Relaxed structures from a DFT study of interstitial B in SiO2 (P3221)

They can include metastable forms and reference structures, such as a clean host or a free molecule. Learned potentials proposed many of the starting structures, and made any amorphous part.

A periodic cell (BO108Si54, charge +2, atomic moments summing to 0.6 μB), relaxed in r2SCAN:
163
Lattice="7.3794 -4.2605 -10.8317 0 8.521 -10.8317 7.3794 4.2605 10.8317" pbc="T T T"
B 7.507 4.081 -19.826
O 6.102 4.629 -19.215
O 8.781 5.613 -17.369
O 5.809 3.602 -16.784
Si 6.202 2.179 -16.089
O 7.653 2.3 -15.435
O 7.684 6.054 -15.01
Si 6.201 6.272 -14.4
Si 11.137 6.258 -14.41
Si 8.702 1.885 -14.276
O 5.638 4.893 -13.781
O 10.585 4.864 -13.818
O 8.26 0.519 -13.525
O 8.757 3.086 -13.2
O 11.166 7.339 -13.206
O 6.233 7.393 -13.24
Si 4.747 4.251 -12.59
Si 9.68 4.272 -12.616
Si 7.166 -0.102 -12.515
O 8.758 5.43 -11.98
O 6.257 1.056 -11.885
O 3.847 5.395 -11.885
O 3.317 7.952 -11.553
O 5.728 3.602 -11.487
O 10.651 3.701 -11.454
O 8.113 7.923 -11.451
O 12.957 8.019 -11.443
O 7.897 -0.895 -11.27
Si 13.459 6.617 -10.881
Si 6.226 2.243 -10.786
Si 11.147 2.305 -10.812
Si 8.631 6.539 -10.812
Si 3.8 6.604 -10.825
O 7.698 2.47 -10.171
O 10.069 6.813 -10.119
O 5.208 6.873 -10.123
O 12.497 5.92 -9.811
O 7.632 -3.018 -9.737
O 7.631 6.006 -9.663
O 2.684 6.261 -9.668
O 5.22 1.782 -9.61
O 10.183 1.86 -9.593
Si 1.167 5.761 -9.535
Si 6.237 -2.321 -9.04
Si 3.732 2.012 -9.036
Si 8.705 2.041 -8.983
Si 11.096 6.22 -9.038
Si 6.192 6.264 -8.991
O 5.58 4.876 -8.453
O 8.019 9.155 -8.442
O 8.236 0.631 -8.345
O 10.577 4.887 -8.332
O 3.387 9.189 -8.205
O 0.805 5.162 -8.104
O 1.078 7.981 -8.106
O 6.507 -1.229 -7.937
O 11.394 7.349 -7.905
O 3.77 3.091 -7.835
O 8.687 3.16 -7.818
O 6.28 7.311 -7.768
Si 7.282 0.031 -7.202
Si 4.741 4.234 -7.23
Si 9.628 4.29 -7.157
Si 12.325 8.404 -7.174
Si 7.172 8.533 -7.213
Si 2.244 8.681 -7.193
O 11.556 9.753 -6.802
O 6.24 1.113 -6.631
O 11.177 1.188 -6.596
O 6.208 9.651 -6.562
O 3.814 5.334 -6.516
O 13.558 5.357 -6.451
O 8.712 5.456 -6.532
O 3.317 -0.632 -6.181
O 5.782 3.641 -6.148
O 2.864 7.705 -6.1
O 8.206 7.997 -6.089
O 0.727 3.607 -6.023
O 10.569 3.671 -6.001
O 8.118 -0.51 -5.94
Si 3.86 -2.003 -5.553
Si 6.261 2.263 -5.474
Si 1.296 2.236 -5.398
Si 11.128 2.281 -5.408
Si 3.632 6.467 -5.395
Si 8.627 6.601 -5.393
Si 8.68 -1.876 -5.304
O 5.241 -1.748 -4.774
O 7.729 2.443 -4.828
O 2.757 2.535 -4.794
O 12.616 2.508 -4.819
O 5.059 6.925 -4.788
O 10.159 -1.675 -4.719
O 10.075 6.801 -4.71
O 10.147 10.141 -4.548
O 5.255 1.847 -4.286
O 7.544 6.181 -4.274
O 10.178 1.743 -4.215
O 2.743 5.911 -4.163
O 5.228 10.318 -4.205
O 12.521 6.042 -4.132
Si 8.753 10.444 -3.784
Si 3.797 2.065 -3.655
Si 8.691 1.954 -3.619
Si 13.582 1.989 -3.636
Si 6.085 6.429 -3.636
Si 11.049 6.284 -3.533
O 3.318 0.644 -3.06
O 8.22 9.092 -3.085
O 8.161 0.564 -2.99
O 13.008 0.618 -2.995
O 5.587 5.046 -2.977
O 10.545 4.88 -2.934
O 8.955 11.525 -2.595
O 13.622 3.095 -2.456
O 3.818 3.156 -2.462
O 6.171 7.574 -2.481
O 8.736 3.054 -2.428
O 11.127 7.404 -2.37
Si 2.412 -0.054 -1.949
Si 7.281 8.572 -1.882
Si 7.203 0.015 -1.806
Si 12.039 0.051 -1.844
Si 9.647 4.212 -1.778
Si 4.714 4.338 -1.82
O 1.367 1.011 -1.288
O 6.295 1.208 -1.216
O 11.094 1.178 -1.206
O 6.578 9.865 -1.166
O 8.699 5.325 -1.114
O 3.735 5.411 -1.114
O 8.172 7.849 -0.755
O 5.689 3.713 -0.691
O 10.626 3.646 -0.605
Si 1.299 2.026 -0.063
Si 6.214 2.329 -0.06
Si 11.049 2.23 0.011
Si 8.697 6.507 -0.027
O 7.661 2.575 0.609
O 5.263 6.762 0.587
O 10.157 6.815 0.597
O 2.655 2.302 0.704
O 12.538 2.306 0.708
O 7.397 11.432 0.922
O 5.205 1.806 1.097
O 10.072 1.729 1.18
O 7.728 6.099 1.196
Si 3.799 2.01 1.829
Si 8.6 2.01 1.794
Si 6.248 6.323 1.787
O 10.532 4.876 2.358
O 5.752 4.971 2.5
O 3.821 3.238 2.861
O 6.302 7.524 2.868
O 8.706 3.094 2.985
Si 4.759 4.326 3.597
Si 9.663 4.253 3.569
Si 7.186 8.566 3.699
O 8.752 5.371 4.281
O 5.64 3.645 4.768
Si 6.19 2.275 5.411
O 7.676 2.504 5.999
O 7.683 5.992 6.612

A periodic cell (BO48Si24, charge +1), relaxed in r2SCAN:
73
Lattice="-4.9196 -8.521 0 -9.8392 0 0 0 0 -10.8317" pbc="T T T"
Si -8.549 -6.148 -10.816
O -9.4 -1.671 -10.294
O -4.319 -1.716 -10.332
O -12.014 -6.084 -10.218
O -7.083 -5.995 -10.22
O -6.766 -2.112 -9.7
O -4.625 -6.749 -9.635
O -1.958 -2.51 -9.581
O -9.594 -5.95 -9.333
O -8.5 -3.792 -9.162
Si -8.286 -2.163 -9.241
Si -6.088 -6.477 -9.026
Si -3.476 -2.256 -9.05
Si -11.261 -6.446 -8.86
B -9.338 -4.639 -8.62
O -11.513 -7.955 -8.39
O -6.666 -7.818 -8.364
O -4.089 -3.623 -8.438
O -6.066 -5.292 -7.941
O -8.408 -1.308 -7.872
O -3.513 -1.141 -7.878
O -11.556 -5.511 -7.576
Si -5.057 -4.218 -7.276
Si -7.566 -8.485 -7.2
Si -7.553 -0.089 -7.206
Si -10.413 -4.47 -6.993
O -13.475 -7.498 -6.602
O -8.573 -7.377 -6.579
O -5.947 -3.055 -6.616
O -11.042 -3.07 -6.527
O -4.214 -4.953 -6.119
O -6.593 -0.611 -6.03
O -1.682 -0.536 -6.041
O -9.449 -5.016 -5.821
Si -3.731 -6.341 -5.456
Si -6.046 -1.996 -5.402
Si -1.149 -1.907 -5.382
Si -8.7 -6.36 -5.319
O -12.105 -6.044 -4.831
O -7.236 -6.027 -4.75
O -9.491 -1.69 -4.817
O -4.597 -1.74 -4.742
O -4.772 -6.814 -4.298
O -7.069 -2.546 -4.276
O -9.654 -6.949 -4.159
O -2.1 -2.334 -4.15
Si -8.538 -2.301 -3.653
Si -11.14 -6.565 -3.644
Si -6.195 -6.481 -3.597
Si -3.596 -2.202 -3.561
O -11.784 -7.922 -3.097
O -9.185 -3.685 -3.132
O -4.037 -3.639 -2.979
O -6.813 -7.734 -2.785
O -11.05 -5.429 -2.487
O -6.033 -5.292 -2.523
O -8.451 -1.313 -2.369
O -3.636 -1.118 -2.355
Si -10.069 -4.277 -1.926
Si -5.02 -4.245 -1.852
Si -7.563 -0.079 -1.829
Si -7.654 -8.508 -1.645
O -5.887 -3.072 -1.171
O -13.443 -7.535 -1.089
O -10.895 -3.132 -1.145
O -9.031 -4.927 -0.859
O -8.667 -7.53 -0.785
O -6.369 -0.52 -0.831
O -4.131 -4.965 -0.71
O -1.677 -0.621 -0.602
Si -5.801 -1.851 -0.125
Si -3.656 -6.333 -0.029
Si -10.899 -1.982 -0.005

A periodic cell (BO108Si54, charge +1), relaxed in r2SCAN:
163
Lattice="7.3794 -4.2605 -10.8317 0 8.521 -10.8317 7.3794 4.2605 10.8317" pbc="T T T"
O 8.756 5.412 -17.451
Si 6.117 2.196 -16.147
O 7.58 2.624 -15.63
O 7.632 5.97 -15.121
Si 8.617 2.052 -14.522
Si 6.184 6.21 -14.45
Si 11.096 6.229 -14.444
O 8.025 0.648 -14.005
O 5.666 4.825 -13.81
O 10.571 4.851 -13.795
O 8.712 3.07 -13.273
O 6.278 7.325 -13.281
O 11.155 7.363 -13.286
Si 7.281 0.017 -12.722
Si 4.749 4.199 -12.638
Si 9.66 4.201 -12.628
O 6.325 1.071 -11.968
O 3.82 5.34 -11.975
O 8.722 5.335 -11.969
O 8.454 -0.45 -11.711
O 13.148 7.862 -11.641
O 5.716 3.586 -11.501
O 10.608 3.58 -11.477
O 3.255 7.864 -11.49
O 8.179 7.862 -11.505
Si 8.66 6.481 -10.85
Si 6.241 2.22 -10.834
Si 3.784 6.489 -10.842
Si 13.611 6.62 -10.78
O 7.696 2.483 -10.19
O 5.25 6.732 -10.215
O 10.154 6.706 -10.215
O 7.929 -2.036 -9.746
O 5.233 1.74 -9.665
O 2.784 6.006 -9.66
O 10.142 1.708 -9.643
O 7.713 6.028 -9.628
O 12.561 6.828 -9.313
Si 6.428 -2.124 -9.241
O 13.633 9.014 -9.148
Si 3.775 1.977 -9.019
Si 8.675 1.953 -9.022
Si 1.344 6.252 -9.001
Si 6.231 6.256 -9.021
Si 10.901 6.323 -8.86
B 12.807 8.166 -8.608
O 3.23 9.187 -8.475
O 8.104 0.58 -8.396
O 10.655 4.814 -8.391
O 5.712 4.87 -8.39
O 8.2 9.126 -8.367
O 6.306 -1.292 -7.864
O 3.826 3.118 -7.874
O 8.757 3.07 -7.854
O 1.393 7.406 -7.881
O 6.284 7.39 -7.874
O 10.6 7.237 -7.563
Si 2.345 8.563 -7.272
Si 7.185 -0.062 -7.23
Si 4.778 4.248 -7.227
Si 9.673 4.21 -7.195
Si 7.234 8.517 -7.215
Si 11.718 8.296 -6.982
O 6.23 1.077 -6.608
O 8.719 5.344 -6.556
O 3.861 5.406 -6.579
O 13.638 5.43 -6.562
O 6.301 9.661 -6.567
O 11.193 1.142 -6.532
O 11.018 9.652 -6.506
O 5.723 3.608 -6.083
O 3.305 7.943 -6.131
O 3.167 -0.625 -5.988
O 8.117 -0.635 -6.047
O 10.624 3.64 -6.032
O 0.778 3.663 -6.029
O 8.15 7.872 -6.048
O 12.697 7.773 -5.813
Si 6.234 2.216 -5.452
Si 8.649 -2.022 -5.427
Si 1.321 2.269 -5.416
Si 11.154 2.266 -5.372
Si 8.669 6.488 -5.402
Si 3.77 6.555 -5.447
Si 3.65 -2.008 -5.321
O 5.145 -1.818 -4.756
O 10.103 -1.783 -4.776
O 7.712 2.431 -4.837
O 2.782 2.494 -4.771
O 12.622 2.552 -4.763
O 10.145 6.691 -4.768
O 5.198 6.776 -4.736
O 5.255 1.741 -4.261
O 2.691 6.092 -4.338
O 10.167 1.776 -4.188
O 7.668 6.068 -4.203
O 5.184 10.242 -4.232
O 12.585 5.825 -4.14
O 10.049 10.277 -4.125
Si 3.799 1.98 -3.62
Si 8.666 1.959 -3.618
Si 13.624 1.996 -3.621
Si 11.105 6.166 -3.569
Si 6.199 6.283 -3.567
Si 8.582 10.577 -3.504
O 13.024 0.609 -3.058
O 3.287 0.587 -2.987
O 8.145 0.562 -3.004
O 10.509 4.81 -2.952
O 5.715 4.881 -2.946
O 7.939 9.307 -2.744
O 13.748 3.04 -2.39
O 3.878 3.083 -2.441
O 8.654 3.057 -2.426
O 11.183 7.311 -2.433
O 6.203 7.395 -2.38
O 8.677 11.754 -2.407
Si 12.12 -0.005 -1.883
Si 2.344 0.032 -1.8
Si 7.218 -0.045 -1.826
Si 4.813 4.221 -1.781
Si 9.583 4.205 -1.778
Si 7.084 8.514 -1.631
O 1.488 1.231 -1.153
O 6.304 1.094 -1.146
O 11.251 1.115 -1.124
O 3.864 5.344 -1.124
O 8.674 5.363 -1.123
O 6.078 9.508 -0.766
O 5.772 3.605 -0.633
O 10.55 3.605 -0.628
O 8.113 7.869 -0.574
Si 1.564 2.476 -0.134
Si 6.31 2.228 0.009
Si 11.175 2.271 0.004
Si 3.764 6.471 0.023
Si 8.659 6.481 0.044
O 3.032 2.6 0.508
O 7.805 2.441 0.586
O 12.663 2.596 0.563
O 10.138 6.708 0.644
O 5.215 6.748 0.679
O 7.689 11.012 0.671
O 10.254 1.734 1.231
O 5.369 1.766 1.248
O 7.681 6.002 1.236
Si 3.867 2.033 1.778
Si 8.751 1.975 1.813
Si 6.215 6.256 1.852
O 5.699 4.885 2.511
O 10.663 4.853 2.483
O 8.14 9.165 2.481
O 3.829 3.122 2.971
O 8.764 3.115 2.957
O 6.271 7.411 2.986
Si 9.681 4.261 3.625
Si 4.745 4.26 3.651
Si 7.213 8.535 3.65
O 8.756 5.438 4.224
O 5.653 3.624 4.822
Si 6.19 2.241 5.442
O 7.635 2.5 6.103
O 7.698 6.001 6.567

A periodic cell (BO48Si24, charge +1), relaxed in r2SCAN:
73
Lattice="-4.9196 -8.521 0 -9.8392 0 0 0 0 -10.8317" pbc="T T T"
Si -1.204 -1.967 -10.806
Si -13.552 -6.535 -10.43
O -6.948 -6.178 -10.192
B -4.323 -4.666 -10.155
O -4.829 -1.51 -10.217
O -11.989 -6.339 -10.08
O -9.683 -1.77 -9.988
O -7.17 -2.508 -9.793
O -2.374 -2.46 -9.783
O -9.432 -6.835 -9.678
O -4.663 -7.407 -9.435
Si -3.81 -2.154 -9.163
Si -6.124 -6.856 -8.965
Si -10.869 -6.681 -8.973
Si -8.552 -2.302 -8.972
O -4.391 -3.798 -8.865
O -6.907 -8.11 -8.368
O -11.334 -8.049 -8.268
O -8.948 -3.732 -8.344
O -5.936 -5.654 -7.868
O -10.854 -5.488 -7.888
O -3.725 -1.391 -7.752
O -8.379 -1.214 -7.792
Si -5.081 -4.408 -7.345
Si -9.921 -4.361 -7.215
Si -2.782 -0.206 -7.107
Si -7.436 -0.08 -7.144
O -5.924 -3.224 -6.667
O -10.868 -3.208 -6.612
O -13.253 -7.427 -6.489
O -8.552 -7.558 -6.409
O -3.9 -4.869 -6.369
O -9.025 -4.995 -6.04
O -1.722 -0.773 -6.041
O -6.51 -0.717 -5.998
Si -13.309 -6.171 -5.472
Si -10.906 -2.116 -5.426
Si -5.978 -2.117 -5.44
Si -8.529 -6.349 -5.327
O -4.48 -1.888 -4.889
O -11.877 -5.878 -4.796
O -9.433 -1.84 -4.838
O -7.056 -6.03 -4.75
O -4.54 -6.428 -4.289
O -6.978 -2.56 -4.242
O -2.024 -2.628 -4.225
O -9.509 -6.775 -4.12
Si -3.478 -2.23 -3.668
Si -10.975 -6.413 -3.554
Si -5.986 -6.344 -3.58
Si -8.446 -2.222 -3.607
O -11.67 -7.71 -2.908
O -6.36 -7.748 -2.887
O -8.936 -3.572 -2.874
O -4.103 -3.51 -2.913
O -3.387 -0.998 -2.637
O -8.518 -1.002 -2.531
O -10.855 -5.309 -2.392
O -6.01 -5.185 -2.419
Si -7.409 -8.427 -1.864
Si -5.273 -3.862 -1.887
Si -12.667 -8.304 -1.796
Si -9.886 -4.208 -1.737
O -6.25 -2.64 -1.467
O -8.404 -7.322 -1.237
O -13.626 -7.157 -1.116
O -10.859 -3.09 -1.104
O -8.958 -4.855 -0.567
O -1.661 -0.582 -0.648
O -6.912 -0.35 -0.52
O -4.524 -3.987 -0.423
Si -6.286 -1.759 -0.087
Si -8.445 -6.281 -0.005

A periodic cell (BO108Si54, charge +1), relaxed in r2SCAN:
163
Lattice="7.3794 -4.2605 -10.8317 0 8.521 -10.8317 7.3794 4.2605 10.8317" pbc="T T T"
O 8.885 5.361 -17.576
O 5.649 3.612 -16.894
Si 6.15 2.252 -16.195
O 7.672 2.489 -15.707
O 7.648 5.891 -15.237
Si 8.697 2.077 -14.526
Si 6.249 6.253 -14.487
Si 11.158 6.265 -14.439
O 8.213 0.7 -13.827
O 10.643 4.903 -13.764
O 5.632 4.957 -13.748
O 8.72 3.2 -13.365
O 6.428 7.384 -13.352
O 11.245 7.431 -13.325
Si 7.124 0.19 -12.737
Si 9.651 4.3 -12.646
Si 4.667 4.421 -12.565
O 6.196 1.395 -12.198
O 8.716 5.455 -12.013
O 3.763 5.613 -11.896
O 10.534 3.661 -11.456
O 13.106 7.922 -11.458
O 7.881 -0.355 -11.401
O 5.556 3.782 -11.368
O 8.092 7.899 -11.351
Si 8.442 -1.768 -10.9
Si 6.121 2.346 -10.885
Si 11.066 2.272 -10.841
Si 8.706 6.517 -10.793
Si 13.603 6.524 -10.821
Si 3.717 6.249 -10.394
O 7.575 2.537 -10.215
O 10.201 6.756 -10.236
B 3.128 8.138 -10.198
O 5.249 6.396 -9.93
O 5.131 1.693 -9.786
O 7.576 -2.48 -9.733
O 10.031 1.72 -9.731
O 7.813 5.95 -9.567
O 12.653 6.102 -9.584
O 2.658 5.423 -9.475
Si 8.59 2.019 -9.068
Si 6.133 -2.263 -9.016
Si 3.725 1.941 -9.036
Si 1.198 5.982 -9.014
Si 11.152 6.277 -9.015
O 3.046 8.994 -8.899
Si 6.386 6.061 -8.839
O 8.071 0.646 -8.401
O 10.647 4.871 -8.411
O 8.097 9.096 -8.415
O 13.005 9.142 -8.354
O 5.959 4.664 -8.172
O 8.729 3.141 -7.913
O 1.395 7.21 -7.95
O 6.252 -1.164 -7.848
O 3.919 3.018 -7.844
O 11.123 7.391 -7.842
O 6.371 7.252 -7.744
Si 2.301 8.399 -7.394
Si 9.714 4.234 -7.252
Si 7.205 -0.028 -7.222
Si 7.274 8.468 -7.179
Si 12.066 8.522 -7.183
Si 4.841 4.126 -7.133
O 11.115 0.99 -6.551
O 3.899 5.332 -6.61
O 8.834 5.392 -6.553
O 6.277 1.069 -6.501
O 6.342 9.606 -6.524
O 11.143 9.65 -6.489
O 13.45 5.292 -6.429
O 3.431 7.879 -6.388
O 8.205 -0.701 -6.143
O 10.646 3.544 -6.13
O 3.212 -0.605 -6.04
O 0.675 3.619 -6.043
O 8.274 7.919 -6.045
O 5.658 3.548 -5.874
Si 8.713 -2.085 -5.503
Si 3.847 6.54 -5.54
Si 3.739 -1.967 -5.36
Si 11.162 2.183 -5.448
Si 1.297 2.263 -5.437
Si 8.767 6.525 -5.405
Si 6.236 2.158 -5.313
O 12.657 2.397 -4.875
O 2.792 2.556 -4.884
O 5.286 6.802 -4.872
O 10.14 -1.841 -4.801
O 5.226 -1.733 -4.785
O 10.209 6.801 -4.752
O 7.713 2.377 -4.724
O 2.777 6.202 -4.378
O 7.735 6.038 -4.259
O 5.219 1.664 -4.156
O 10.218 1.785 -4.2
O 5.233 10.254 -4.238
O 12.624 6.151 -4.075
O 10.146 10.42 -4.124
Si 3.739 2.067 -3.667
Si 6.26 6.311 -3.673
Si 8.758 1.986 -3.558
Si 13.631 2.044 -3.631
Si 11.132 6.374 -3.498
Si 8.677 10.632 -3.493
O 3.078 0.744 -3.018
O 5.691 4.951 -3.027
O 8.328 0.601 -2.857
O 13.13 0.699 -2.902
O 10.579 5 -2.872
O 8.198 9.257 -2.813
O 13.623 3.285 -2.589
O 3.799 3.205 -2.525
O 6.305 7.45 -2.534
O 8.746 3.158 -2.449
O 11.099 7.538 -2.371
O 8.688 11.782 -2.321
Si 2.031 0.362 -1.879
Si 4.752 4.332 -1.876
Si 7.294 -0.007 -1.782
Si 12.165 0.034 -1.792
Si 9.633 4.314 -1.76
Si 7.186 8.553 -1.766
O 1.042 1.545 -1.401
O 6.314 1.151 -1.215
O 11.193 1.151 -1.155
O 3.817 5.458 -1.209
O 8.642 5.391 -1.085
O 6.182 9.656 -1.144
O 5.692 3.68 -0.732
O 10.569 3.666 -0.617
O 8.037 7.885 -0.565
O 2.895 0.274 -0.468
Si 6.18 2.294 -0.085
Si 11.068 2.27 0.004
Si 8.566 6.507 0.084
O 2.538 2.735 0.593
O 7.752 10.894 0.579
O 7.554 2.519 0.708
O 12.506 2.518 0.678
O 10.024 6.749 0.726
O 5.121 6.764 0.689
O 5.027 1.793 0.959
O 10.036 1.746 1.127
O 7.56 6.004 1.251
Si 3.607 2.116 1.607
Si 8.604 1.981 1.817
Si 6.077 6.185 1.855
O 5.512 4.752 2.37
O 10.581 4.815 2.431
O 7.786 9.03 2.467
O 3.744 2.916 2.988
O 8.709 3.066 3.012
O 6.077 7.203 3.118
Si 4.674 4.13 3.607
Si 9.649 4.234 3.615
Si 6.972 8.408 3.714
O 8.718 5.397 4.238
O 5.674 3.556 4.729
Si 6.248 2.228 5.445
O 7.671 2.548 6.142
O 7.737 6.023 6.618

A periodic cell (BO48Si24, charge +1), relaxed in r2SCAN:
73
Lattice="-4.9196 -8.521 0 -9.8392 0 0 0 0 -10.8317" pbc="T T T"
Si -6.095 -1.998 -10.828
Si -1.111 -1.925 -10.826
O -7.116 -6.349 -10.56
O -4.605 -1.858 -10.223
O -12.111 -5.971 -10.143
O -9.529 -1.667 -10.107
O -9.617 -6.795 -9.81
O -4.713 -6.818 -9.669
O -2.136 -2.546 -9.735
O -7.062 -2.449 -9.613
Si -6.27 -6.985 -9.38
Si -11.027 -6.508 -9.07
Si -3.594 -2.368 -9.086
Si -8.511 -2.178 -8.959
O -6.672 -8.299 -8.576
O -11.525 -7.877 -8.383
O -4.078 -3.761 -8.377
O -8.992 -3.588 -8.346
O -6.837 -5.901 -8.169
O -10.855 -5.399 -7.916
O -3.597 -1.346 -7.827
O -8.438 -1.084 -7.763
B -6.229 -5.169 -7.398
Si -2.646 -0.188 -7.259
Si -12.464 -8.393 -7.174
Si -9.917 -4.294 -7.229
Si -4.805 -3.949 -6.948
O -8.472 -7.526 -6.637
O -13.402 -7.18 -6.623
O -10.856 -3.208 -6.511
O -5.675 -2.694 -6.501
O -8.922 -4.989 -6.151
O -1.653 -0.697 -6.104
O -6.621 -0.354 -5.926
O -3.908 -4.664 -5.837
Si -8.487 -6.39 -5.474
Si -13.343 -6.168 -5.351
Si -10.968 -2.05 -5.395
Si -5.993 -1.686 -5.275
O -6.957 -6.175 -4.957
O -11.852 -6.057 -4.787
O -9.538 -1.719 -4.74
O -4.582 -1.464 -4.534
O -2.182 -2.552 -4.28
O -7.035 -2.393 -4.271
O -9.427 -6.778 -4.229
O -4.524 -6.693 -4.211
Si -6.035 -6.543 -3.655
Si -10.89 -6.521 -3.58
Si -8.494 -2.207 -3.608
Si -3.582 -2.266 -3.536
O -6.565 -7.91 -2.973
O -8.976 -3.624 -3.013
O -4.218 -3.643 -2.992
O -11.447 -7.876 -2.913
O -6.114 -5.367 -2.549
O -10.881 -5.344 -2.471
O -8.434 -1.109 -2.429
O -3.349 -1.318 -2.268
Si -9.944 -4.185 -1.851
Si -12.421 -8.489 -1.778
Si -5.182 -4.252 -1.841
Si -2.578 -0.002 -1.797
O -8.649 -7.46 -1.37
O -13.394 -7.356 -1.165
O -6.108 -3.104 -1.18
O -10.806 -2.977 -1.215
O -9.049 -4.868 -0.687
O -4.294 -4.904 -0.647
O -6.591 -0.585 -0.593
O -1.637 -0.474 -0.539
Si -8.668 -6.347 -0.201
Si -3.696 -6.252 -0.002

A periodic cell (BO108Si54, atomic moments summing to 0.7 μB), relaxed in r2SCAN:
163
Lattice="7.3794 -4.2605 -10.8317 0 8.521 -10.8317 7.3794 4.2605 10.8317" pbc="T T T"
O 8.714 5.505 -17.459
O 5.675 3.662 -16.851
Si 6.204 2.277 -16.216
O 7.66 2.497 -15.56
O 7.623 6.048 -15.126
Si 11.152 6.21 -14.464
Si 8.661 1.982 -14.399
Si 6.175 6.254 -14.434
O 10.609 4.825 -13.856
O 5.719 4.862 -13.753
O 8.136 0.61 -13.732
O 11.215 7.305 -13.28
O 6.286 7.371 -13.271
O 8.748 3.099 -13.231
Si 7.187 -0.02 -12.581
Si 4.757 4.254 -12.603
Si 9.697 4.264 -12.649
O 3.82 5.403 -11.969
O 8.779 5.431 -12.022
O 6.251 1.117 -11.926
O 10.681 3.698 -11.5
O 3.256 7.922 -11.495
O 8.175 7.932 -11.502
O 13.032 7.916 -11.46
O 8.095 -0.67 -11.406
O 5.666 3.623 -11.422
Si 8.695 6.549 -10.857
Si 6.197 2.248 -10.773
Si 3.761 6.546 -10.829
Si 13.587 6.539 -10.82
O 7.677 2.483 -10.173
O 5.225 6.786 -10.199
O 10.149 6.785 -10.195
O 7.737 -2.75 -9.755
O 10.199 1.866 -9.685
O 7.686 6.038 -9.702
O 12.597 6.027 -9.651
O 2.754 6.082 -9.653
O 5.216 1.753 -9.58
Si 6.246 -2.531 -9.19
Si 8.744 2.062 -9.041
Si 11.129 6.242 -9.028
Si 1.294 6.308 -9.009
Si 6.235 6.286 -9.043
Si 3.76 2.034 -8.925
O 8.36 0.648 -8.365
O 10.607 4.841 -8.432
O 5.703 4.913 -8.387
O 13.031 8.953 -8.434
O 8.185 9.162 -8.411
O 3.269 9.158 -8.341
O 8.733 3.163 -7.86
O 1.347 7.438 -7.854
O 6.317 7.402 -7.88
B 6.078 -1.089 -7.815
O 3.869 3.159 -7.77
O 11.155 7.29 -7.799
O 4.978 -1.118 -7.215
Si 9.684 4.294 -7.224
Si 4.769 4.361 -7.19
Si 12.083 8.462 -7.197
Si 2.278 8.581 -7.202
Si 7.245 8.556 -7.245
Si 7.409 0.213 -7.144
O 11.189 1.163 -6.555
O 6.556 1.452 -6.573
O 13.645 5.443 -6.571
O 3.812 5.524 -6.61
O 8.766 5.459 -6.597
O 11.118 9.583 -6.569
O 6.294 9.699 -6.625
O 10.615 3.678 -6.056
O 8.171 7.954 -6.066
O 8.241 -0.503 -5.962
O 0.738 3.688 -6.008
O 5.706 3.846 -5.975
O 3.149 7.973 -5.981
Si 3.695 -2.018 -5.446
Si 8.675 -1.956 -5.401
Si 1.252 2.284 -5.398
Si 11.123 2.294 -5.402
Si 6.287 2.477 -5.356
Si 3.715 6.581 -5.387
Si 8.68 6.568 -5.422
O 10.141 -1.782 -4.77
O 2.734 2.485 -4.794
O 12.581 2.521 -4.758
O 10.13 6.779 -4.755
O 5.117 -1.777 -4.709
O 5.17 6.82 -4.735
O 7.686 2.749 -4.611
O 5.234 1.837 -4.313
O 7.651 6.074 -4.279
O 5.224 10.244 -4.282
O 10.124 10.156 -4.262
O 10.108 1.809 -4.242
O 2.73 6.003 -4.24
O 12.586 6.022 -4.224
Si 3.774 2.017 -3.649
Si 13.57 2.005 -3.587
Si 6.202 6.289 -3.609
Si 11.126 6.27 -3.592
Si 8.69 10.483 -3.627
Si 8.682 2.069 -3.536
O 3.327 0.606 -3.011
O 13.031 0.62 -2.96
O 8.101 0.664 -2.999
O 5.705 4.886 -2.987
O 10.6 4.879 -2.967
O 8.134 9.127 -2.95
O 3.818 3.14 -2.481
O 8.799 11.629 -2.488
O 13.626 3.117 -2.417
O 6.281 7.368 -2.405
O 11.196 7.375 -2.417
O 8.811 3.085 -2.291
Si 2.361 -0.004 -1.871
Si 7.204 0.014 -1.819
Si 12.092 -0.025 -1.815
Si 4.76 4.275 -1.827
Si 7.218 8.52 -1.773
Si 9.742 4.276 -1.74
O 1.435 1.177 -1.28
O 6.25 1.137 -1.167
O 11.073 1.086 -1.225
O 3.847 5.438 -1.18
O 8.825 5.424 -1.086
O 6.286 9.678 -1.146
O 5.683 3.647 -0.658
O 10.74 3.664 -0.621
O 8.159 7.915 -0.603
Si 11.138 2.207 -0.058
Si 1.326 2.197 -0.038
Si 6.215 2.268 -0.015
Si 3.824 6.576 -0.03
Si 8.714 6.554 0.062
O 12.672 2.251 0.447
O 2.757 2.474 0.644
O 7.694 2.49 0.584
O 5.286 6.783 0.61
O 10.158 6.821 0.731
O 7.664 11.052 0.655
O 5.234 1.79 1.178
O 10.165 1.807 1.166
O 7.711 6.03 1.214
Si 3.772 2.013 1.818
Si 8.684 2.031 1.774
Si 6.241 6.289 1.82
O 5.685 4.922 2.466
O 8.17 9.186 2.485
O 10.574 4.944 2.571
O 8.683 3.173 2.91
O 3.819 3.155 2.96
O 6.286 7.425 2.967
Si 4.753 4.289 3.624
Si 7.214 8.563 3.631
Si 9.576 4.283 3.664
O 8.624 5.453 4.244
O 5.682 3.657 4.786
O 10.299 3.597 4.934
Si 6.224 2.266 5.401
O 7.671 2.485 6.06
O 7.656 6.039 6.618
